Relaxed structures: Sr2SnO2SeS

Biaxial strain was applied to Sr2SnO2SeS in the (100) plane. Positive strain is tensile. Indices refer to the conventional cell of the ordered crystal (Cm). The atoms and the rest of the lattice relaxed, so that the only stress is the imposed one.

Sr2SnO2SeS (Cm), -1% biaxial strain in the (100) plane, relaxed in r2SCAN:
{"group": "Cm", "cell": {"a": 12.206, "b": 3.852, "c": 7.1, "beta": 120.72}, "sites": [["O", "2a", 0.1803, 0, 0.0721], ["O", "2a", 0.3194, 0.5, 0.9242], ["S", "2a", 0.4455, 0, 0.7017], ["Se", "2a", 0.0537, 0.5, 0.3071], ["Sn", "2a", 0.4986, 0.5, 0.9917], ["Sr", "2a", 0.1919, 0, 0.7358], ["Sr", "2a", 0.3106, 0.5, 0.2674]]}

Sr2SnO2SeS (Cm), -1% biaxial strain in the (100) plane, relaxed in PBEsol:
{"group": "Cm", "cell": {"a": 12.137, "b": 3.822, "c": 7.027, "beta": 120.51}, "sites": [["O", "2a", 0.1822, 0, 0.0741], ["O", "2a", 0.3177, 0.5, 0.9227], ["S", "2a", 0.4461, 0, 0.6994], ["Se", "2a", 0.0527, 0.5, 0.3085], ["Sn", "2a", 0.4986, 0.5, 0.9916], ["Sr", "2a", 0.1919, 0, 0.7356], ["Sr", "2a", 0.3108, 0.5, 0.2681]]}

Sr2SnO2SeS (Cm), -0.5% biaxial strain in the (100) plane, relaxed in r2SCAN:
{"group": "Cm", "cell": {"a": 12.182, "b": 3.872, "c": 7.136, "beta": 120.91}, "sites": [["O", "2a", 0.1811, 0, 0.0764], ["O", "2a", 0.3192, 0.5, 0.9274], ["S", "2a", 0.0544, 0.5, 0.2972], ["Se", "2a", 0.4461, 0, 0.6936], ["Sn", "2a", 0.0014, 0, 0.0083], ["Sr", "2a", 0.1893, 0, 0.7334], ["Sr", "2a", 0.3084, 0.5, 0.2638]]}

Sr2SnO2SeS (Cm), -0.5% biaxial strain in the (100) plane, relaxed in PBEsol:
{"group": "Cm", "cell": {"a": 12.117, "b": 3.841, "c": 7.063, "beta": 120.7}, "sites": [["O", "2a", 0.1828, 0, 0.0775], ["O", "2a", 0.3173, 0.5, 0.9259], ["S", "2a", 0.0541, 0.5, 0.2995], ["Se", "2a", 0.4469, 0, 0.6921], ["Sn", "2a", 0.0014, 0, 0.0083], ["Sr", "2a", 0.1893, 0, 0.7329], ["Sr", "2a", 0.3082, 0.5, 0.2638]]}

Sr2SnO2SeS (Cm), +0.5% biaxial strain in the (100) plane, relaxed in r2SCAN:
{"group": "Cm", "cell": {"a": 12.144, "b": 3.911, "c": 7.207, "beta": 121.24}, "sites": [["O", "2a", 0.1816, 0, 0.0728], ["O", "2a", 0.318, 0.5, 0.923], ["S", "2a", 0.4456, 0, 0.7053], ["Se", "2a", 0.0542, 0.5, 0.3052], ["Sn", "2a", 0.4986, 0.5, 0.9918], ["Sr", "2a", 0.1918, 0, 0.7374], ["Sr", "2a", 0.3103, 0.5, 0.2643]]}

Sr2SnO2SeS (Cm), +0.5% biaxial strain in the (100) plane, relaxed in PBEsol:
{"group": "Cm", "cell": {"a": 12.077, "b": 3.88, "c": 7.134, "beta": 121.08}, "sites": [["O", "2a", 0.1835, 0, 0.0744], ["O", "2a", 0.3162, 0.5, 0.9219], ["S", "2a", 0.4457, 0, 0.7029], ["Se", "2a", 0.0537, 0.5, 0.3067], ["Sn", "2a", 0.4986, 0.5, 0.9917], ["Sr", "2a", 0.1918, 0, 0.7373], ["Sr", "2a", 0.3105, 0.5, 0.265]]}

Sr2SnO2SeS (Cm), +1% biaxial strain in the (100) plane, relaxed in r2SCAN:
{"group": "Cm", "cell": {"a": 12.126, "b": 3.93, "c": 7.243, "beta": 121.39}, "sites": [["O", "2a", 0.182, 0, 0.073], ["O", "2a", 0.3175, 0.5, 0.9227], ["S", "2a", 0.4457, 0, 0.7067], ["Se", "2a", 0.0543, 0.5, 0.3046], ["Sn", "2a", 0.4985, 0.5, 0.9919], ["Sr", "2a", 0.1919, 0, 0.7381], ["Sr", "2a", 0.3101, 0.5, 0.263]]}

Sr2SnO2SeS (Cm), +1% biaxial strain in the (100) plane, relaxed in PBEsol:
{"group": "Cm", "cell": {"a": 12.057, "b": 3.899, "c": 7.169, "beta": 121.25}, "sites": [["O", "2a", 0.184, 0, 0.0745], ["O", "2a", 0.3157, 0.5, 0.9216], ["S", "2a", 0.4457, 0, 0.7043], ["Se", "2a", 0.0539, 0.5, 0.3061], ["Sn", "2a", 0.4986, 0.5, 0.9918], ["Sr", "2a", 0.1919, 0, 0.7379], ["Sr", "2a", 0.3103, 0.5, 0.2638]]}

Sr2SnO2SeS (Cm), +1% biaxial strain in the (100) plane, other dimensions held, relaxed in r2SCAN:
{"group": "Cm", "cell": {"a": 12.198, "b": 3.93, "c": 7.243, "beta": 121.33}, "sites": [["O", "2a", 0.1811, 0, 0.0722], ["O", "2a", 0.3184, 0.5, 0.9235], ["S", "2a", 0.4456, 0, 0.7069], ["Se", "2a", 0.0542, 0.5, 0.3045], ["Sn", "2a", 0.4986, 0.5, 0.9919], ["Sr", "2a", 0.1928, 0, 0.7388], ["Sr", "2a", 0.3093, 0.5, 0.2622]]}

Sr2SnO2SeS (Cm), +1% biaxial strain in the (100) plane, other dimensions held, relaxed in PBEsol:
{"group": "Cm", "cell": {"a": 12.128, "b": 3.899, "c": 7.169, "beta": 121.14}, "sites": [["O", "2a", 0.1831, 0, 0.0738], ["O", "2a", 0.3166, 0.5, 0.9223], ["S", "2a", 0.4458, 0, 0.7046], ["Se", "2a", 0.0536, 0.5, 0.3059], ["Sn", "2a", 0.4986, 0.5, 0.9918], ["Sr", "2a", 0.1928, 0, 0.7387], ["Sr", "2a", 0.3095, 0.5, 0.2629]]}
